Crystal record: ScZn2Al3 (P6/mmm)

ScZn2Al3 was built from ScCu2Al3 (P6/mmm) by replacing Cu by Zn.

The geometry is from r2SCAN (our DFT code, 500 eV cutoff) under symmetry constraints. Values from the hybrid HSE06 (our DFT code), PBEsol (our DFT code) and the machine-learned potential PET-OMat-S follow a separate relaxation.

Computing times, on virtual CPUs of a shared AMD EPYC server
Method | k-points | One run
r2SCAN (our DFT code) | 8×8×9 | 32 s on 1 CPU
r2SCAN (GPAW) | 8×8×9 | not given
PBEsol (our DFT code) | 8×8×9 | 13 s on 1 CPU
r2SCAN (our DFT code, second run) | 8×8×9 | 16 s on 1 CPU
r2SCAN-L (VASP) | 8×8×9 | not given
HSE03 (our DFT code) | 7×7×7 | 30 s on 4 CPUs
HSE06 (our DFT code) | 7×7×7 | 32 s on 4 CPUs
PET-OMat-S | n/a | under 1 s on 1 CPU
One run is the wall time to compute the 6-atom cell from scratch, at fixed geometry with those k-points, plus any analysis of its bands, orbitals and charges, which differs between methods.

A machine-learned potential finds that this structure, once disturbed, distorts and gains at least 12 meV per atom. HSE06 tends to make a metal's bands too wide and its moments too large, so a GGA is often nearer to measurement. The density of states is a broadened average over interpolated bands, and can be 20% or more from the value at the Fermi level itself.

Formation energy (eV/atom): r2SCAN gives −0.148, HSE06 gives −0.109, PBEsol gives −0.121, PET-OMat-S gives −0.132
Volume per atom (Å³): r2SCAN gives 17.08, HSE06 gives 17.53, PBEsol gives 16.97, PET-OMat-S gives 17.57
Bulk modulus (GPa): PBEsol gives 83, PET-OMat-S gives 75
Density of states at E_F (states/eV per atom): r2SCAN gives 0.44, HSE06 gives 0.32, PBEsol gives 0.46
Shear modulus (GPa): PBEsol gives 29, PET-OMat-S gives 30
Debye temperature from elasticity (K): PBEsol gives 345, PET-OMat-S gives 348

It has no band gap in r2SCAN. It has none in HSE03 or HSE06 either.

At 0 K, r2SCAN finds no imaginary vibration at the zone centre, though PBEsol finds a vibration that is very soft or unstable.

The crystal is hexagonal (P6/mmm). Its primitive cell in fractional coordinates:
a, b, c = 5.356, 5.356, 4.125 Å; α, β, γ = 90°, 90°, 120°
Al 0.5 0 0.5
Al 0.5 0.5 0.5
Al 0 0.5 0.5
Sc 0 0 0
Zn 0.3333 0.6667 0
Zn 0.6667 0.3333 0